Relaxed structures: Cu6GaBi

In Cu6GaBi, every Ga atom was replaced by Al, Zn or In. Each began in the structure of Cu6GaBi, and the atoms and the lattice relaxed within its symmetry.

Cu6GaBi (Pmm2), relaxed in r2SCAN (VASP):
{"group": "Pmm2", "cell": {"a": 4.159, "b": 5.878, "c": 4.614}, "sites": [["Bi", "1a", 0, 0, 0.3213], ["Cu", "1b", 0, 0.5, 0.3317], ["Cu", "1c", 0.5, 0, 0.7466], ["Cu", "2g", 0, 0.2844, 0.8283], ["Cu", "2h", 0.5, 0.2915, 0.146], ["Ga", "1d", 0.5, 0.5, 0.6519]]}

Cu6GaBi (Pmm2), relaxed in PBE (VASP):
{"group": "Pmm2", "cell": {"a": 4.206, "b": 5.972, "c": 4.683}, "sites": [["Bi", "1a", 0, 0, 0.3229], ["Cu", "1b", 0, 0.5, 0.3307], ["Cu", "1c", 0.5, 0, 0.7506], ["Cu", "2g", 0, 0.2846, 0.8283], ["Cu", "2h", 0.5, 0.2919, 0.145], ["Ga", "1d", 0.5, 0.5, 0.6493]]}

Cu6AlBi (Pmm2), relaxed in PBE (VASP):
{"group": "Pmm2", "cell": {"a": 4.222, "b": 5.903, "c": 4.689}, "sites": [["Al", "1d", 0.5, 0.5, 0.6521], ["Bi", "1a", 0, 0, 0.323], ["Cu", "1b", 0, 0.5, 0.3338], ["Cu", "1c", 0.5, 0, 0.7459], ["Cu", "2g", 0, 0.2843, 0.8275], ["Cu", "2h", 0.5, 0.2914, 0.1451]]}

Cu6ZnBi (Pmm2), relaxed in PBE (VASP):
{"group": "Pmm2", "cell": {"a": 4.265, "b": 5.691, "c": 4.777}, "sites": [["Bi", "1a", 0, 0, 0.3378], ["Cu", "1b", 0, 0.5, 0.3277], ["Cu", "1c", 0.5, 0, 0.7367], ["Cu", "2g", 0, 0.2785, 0.8319], ["Cu", "2h", 0.5, 0.2842, 0.143], ["Zn", "1d", 0.5, 0.5, 0.6478]]}

Cu6InBi (Pmm2), relaxed in r2SCAN (VASP):
{"group": "Pmm2", "cell": {"a": 4.242, "b": 5.52, "c": 5.098}, "sites": [["Bi", "1a", 0, 0, 0.3577], ["Cu", "1b", 0, 0.5, 0.281], ["Cu", "1c", 0.5, 0, 0.7515], ["Cu", "2g", 0, 0.2562, 0.8526], ["Cu", "2h", 0.5, 0.2746, 0.1347], ["In", "1d", 0.5, 0.5, 0.6351]]}

Cu6InBi (Pmm2), relaxed in PBE (VASP):
{"group": "Pmm2", "cell": {"a": 4.291, "b": 5.574, "c": 5.198}, "sites": [["Bi", "1a", 0, 0, 0.3611], ["Cu", "1b", 0, 0.5, 0.2774], ["Cu", "1c", 0.5, 0, 0.7528], ["Cu", "2g", 0, 0.2555, 0.8535], ["Cu", "2h", 0.5, 0.2735, 0.1346], ["In", "1d", 0.5, 0.5, 0.6324]]}
